Crystal record: Ba2Au2Zn (C2/m)

The starting structure is a calculated one from the Alexandria database (agm003403405).

Method
Our DFT code relaxed the cell in r2SCAN, with our DFT code's soft PAW datasets, plane waves to 500 eV, Gaussian smearing of 0.1 eV. A copy was also relaxed with the hybrid HSE06 (our DFT code), PBEsol (our DFT code) and the machine-learned potential PET-OMAD-S.

Computing times, on virtual CPUs of a shared AMD EPYC server
Method | k-points | One run
r2SCAN (our DFT code) | 7×7×3 | 1.7 min on 1 CPU
r2SCAN (VASP) | 7×7×3 | not given
PBEsol (our DFT code) | 7×7×3 | 66 s on 1 CPU
r2SCAN+D4 (our DFT code) | 7×7×3 | 66 s on 1 CPU
MS0 (VASP) | 7×7×3 | not given
HSE06 (our DFT code) | 7×7×3 | 62 s on 8 CPUs
PET-OMAD-S | n/a | under 1 s on 1 CPU
One run is the wall time to compute the 10-atom cell from scratch, at fixed geometry with those k-points, plus any analysis of its bands, orbitals and charges, which differs between methods.

HSE06 tends to make a metal's bands too wide and its moments too large, so a GGA is often nearer to measurement. The density of states is a broadened average over interpolated bands, and can be 20% or more from the value at the Fermi level itself. The k-mesh alone can make changes of about 3% in the density of states, so its trend here is hardly resolved.

Structure
data_Ba2Au2Zn
_symmetry_space_group_name_H-M 'C2/m'
_symmetry_Int_Tables_number 12
_cell_length_a 12.153
_cell_length_b 4.571
_cell_length_c 12.238
_cell_angle_alpha 90
_cell_angle_beta 116.35
_cell_angle_gamma 90
loop_
_atom_site_label
_atom_site_fract_x
_atom_site_fract_y
_atom_site_fract_z
Zn1 0.4211 0 0.1782
Ba1 0.0889 0 0.3989
Ba2 0.6923 0 0.1421
Au1 0.048 0 0.9091
Au2 0.3661 0 0.3689

Properties
Formation energy (eV/atom): r2SCAN gives −0.653, HSE06 gives −0.579, PBEsol gives −0.567, PET-OMAD-S gives −0.540
Volume per atom (Å³): r2SCAN gives 30.46, HSE06 gives 31.18, PBEsol gives 28.66, PET-OMAD-S gives 29.18
Bulk modulus (GPa): PET-OMAD-S gives 35
Density of states at E_F (states/eV per atom): r2SCAN gives 0.66, HSE06 gives 0.58, PBEsol gives 0.66
Highest phonon at Γ (cm⁻¹): PBEsol gives 159, PET-OMAD-S gives 162

It has no band gap in r2SCAN. It has none in HSE06 either.

Stability
At 0 K, PBEsol finds no imaginary vibration at the zone centre.